Relaxed structures: TiV4Si3

Biaxial strain was applied to TiV4Si3 in the (001) plane. Positive strain is tensile. Indices refer to the conventional cell of the ordered crystal (I4/mcm). The atoms and the rest of the lattice relaxed, so that the only stress is the imposed one.

TiV4Si3 (I4/mcm), relaxed in LDA (CP2K):
{"group": "I4/mcm", "cell": {"a": 9.388, "c": 4.613}, "sites": [["Si", "4a", 0, 0, 0.25], ["Si", "8h", 0.1708, 0.3292, 0], ["Ti", "4b", 0, 0.5, 0.25], ["V", "16k", 0.0719, 0.2203, 0.5]]}

TiV4Si3 (I4/mcm), -2.4% biaxial strain in the (001) plane, relaxed in r2SCAN (VASP):
{"group": "I4/mcm", "cell": {"a": 9.279, "c": 4.776}, "sites": [["Si", "4a", 0, 0, 0.25], ["Si", "8h", 0.1693, 0.3307, 0], ["Ti", "4b", 0, 0.5, 0.25], ["V", "16k", 0.0734, 0.2222, 0.5]]}

TiV4Si3 (I4/mcm), -2.4% biaxial strain in the (001) plane, relaxed in PBE (VASP):
{"group": "I4/mcm", "cell": {"a": 9.31, "c": 4.813}, "sites": [["Si", "4a", 0, 0, 0.25], ["Si", "8h", 0.1688, 0.3312, 0], ["Ti", "4b", 0, 0.5, 0.25], ["V", "16k", 0.074, 0.2225, 0.5]]}

TiV4Si3 (I4/mcm), -2.4% biaxial strain in the (001) plane, relaxed in LDA (CP2K):
{"group": "I4/mcm", "cell": {"a": 9.162, "c": 4.698}, "sites": [["Si", "4a", 0, 0, 0.25], ["Si", "8h", 0.1695, 0.3305, 0], ["Ti", "4b", 0, 0.5, 0.25], ["V", "16k", 0.0734, 0.2221, 0.5]]}

TiV4Si3 (I4/mcm), -1.2% biaxial strain in the (001) plane, relaxed in r2SCAN (VASP):
{"group": "I4/mcm", "cell": {"a": 9.394, "c": 4.726}, "sites": [["Si", "4a", 0, 0, 0.25], ["Si", "8h", 0.1701, 0.3299, 0], ["Ti", "4b", 0, 0.5, 0.25], ["V", "16k", 0.0725, 0.2212, 0.5]]}

TiV4Si3 (I4/mcm), -1.2% biaxial strain in the (001) plane, relaxed in PBE (VASP):
{"group": "I4/mcm", "cell": {"a": 9.425, "c": 4.761}, "sites": [["Si", "4a", 0, 0, 0.25], ["Si", "8h", 0.1697, 0.3303, 0], ["Ti", "4b", 0, 0.5, 0.25], ["V", "16k", 0.073, 0.2215, 0.5]]}

TiV4Si3 (I4/mcm), -1.2% biaxial strain in the (001) plane, relaxed in LDA (CP2K):
{"group": "I4/mcm", "cell": {"a": 9.275, "c": 4.651}, "sites": [["Si", "4a", 0, 0, 0.25], ["Si", "8h", 0.1702, 0.3298, 0], ["Ti", "4b", 0, 0.5, 0.25], ["V", "16k", 0.0726, 0.2211, 0.5]]}

TiV4Si3 (I4/mcm), +1.2% biaxial strain in the (001) plane, relaxed in r2SCAN (VASP):
{"group": "I4/mcm", "cell": {"a": 9.622, "c": 4.651}, "sites": [["Si", "4a", 0, 0, 0.25], ["Si", "8h", 0.171, 0.329, 0], ["Ti", "4b", 0, 0.5, 0.25], ["V", "16k", 0.0713, 0.2196, 0.5]]}

TiV4Si3 (I4/mcm), +1.2% biaxial strain in the (001) plane, relaxed in PBE (VASP):
{"group": "I4/mcm", "cell": {"a": 9.654, "c": 4.686}, "sites": [["Si", "4a", 0, 0, 0.25], ["Si", "8h", 0.1706, 0.3294, 0], ["Ti", "4b", 0, 0.5, 0.25], ["V", "16k", 0.0718, 0.2198, 0.5]]}

TiV4Si3 (I4/mcm), +1.2% biaxial strain in the (001) plane, relaxed in LDA (CP2K):
{"group": "I4/mcm", "cell": {"a": 9.5, "c": 4.581}, "sites": [["Si", "4a", 0, 0, 0.25], ["Si", "8h", 0.1711, 0.3289, 0], ["Ti", "4b", 0, 0.5, 0.25], ["V", "16k", 0.0714, 0.2196, 0.5]]}

TiV4Si3 (I4/mcm), +2.4% biaxial strain in the (001) plane, relaxed in r2SCAN (VASP):
{"group": "I4/mcm", "cell": {"a": 9.736, "c": 4.622}, "sites": [["Si", "4a", 0, 0, 0.25], ["Si", "8h", 0.1713, 0.3287, 0], ["Ti", "4b", 0, 0.5, 0.25], ["V", "16k", 0.0709, 0.2187, 0.5]]}

TiV4Si3 (I4/mcm), +2.4% biaxial strain in the (001) plane, relaxed in PBE (VASP):
{"group": "I4/mcm", "cell": {"a": 9.768, "c": 4.656}, "sites": [["Si", "4a", 0, 0, 0.25], ["Si", "8h", 0.1709, 0.3291, 0], ["Ti", "4b", 0, 0.5, 0.25], ["V", "16k", 0.0713, 0.2191, 0.5]]}

TiV4Si3 (I4/mcm), +2.4% biaxial strain in the (001) plane, relaxed in LDA (CP2K):
{"group": "I4/mcm", "cell": {"a": 9.613, "c": 4.553}, "sites": [["Si", "4a", 0, 0, 0.25], ["Si", "8h", 0.1714, 0.3286, 0], ["Ti", "4b", 0, 0.5, 0.25], ["V", "16k", 0.071, 0.2188, 0.5]]}

TiV4Si3 (I4/mcm), +2.4% biaxial strain in the (001) plane, other dimensions held, relaxed in r2SCAN (VASP):
{"group": "I4/mcm", "cell": {"a": 9.736, "c": 4.686}, "sites": [["Si", "4a", 0, 0, 0.25], ["Si", "8h", 0.1708, 0.3292, 0], ["Ti", "4b", 0, 0.5, 0.25], ["V", "16k", 0.0711, 0.219, 0.5]]}

TiV4Si3 (I4/mcm), +2.4% biaxial strain in the (001) plane, other dimensions held, relaxed in PBE (VASP):
{"group": "I4/mcm", "cell": {"a": 9.768, "c": 4.72}, "sites": [["Si", "4a", 0, 0, 0.25], ["Si", "8h", 0.1705, 0.3295, 0], ["Ti", "4b", 0, 0.5, 0.25], ["V", "16k", 0.0715, 0.2193, 0.5]]}

TiV4Si3 (I4/mcm), +2.4% biaxial strain in the (001) plane, other dimensions held, relaxed in LDA (CP2K):
{"group": "I4/mcm", "cell": {"a": 9.613, "c": 4.613}, "sites": [["Si", "4a", 0, 0, 0.25], ["Si", "8h", 0.171, 0.329, 0], ["Ti", "4b", 0, 0.5, 0.25], ["V", "16k", 0.0712, 0.219, 0.5]]}
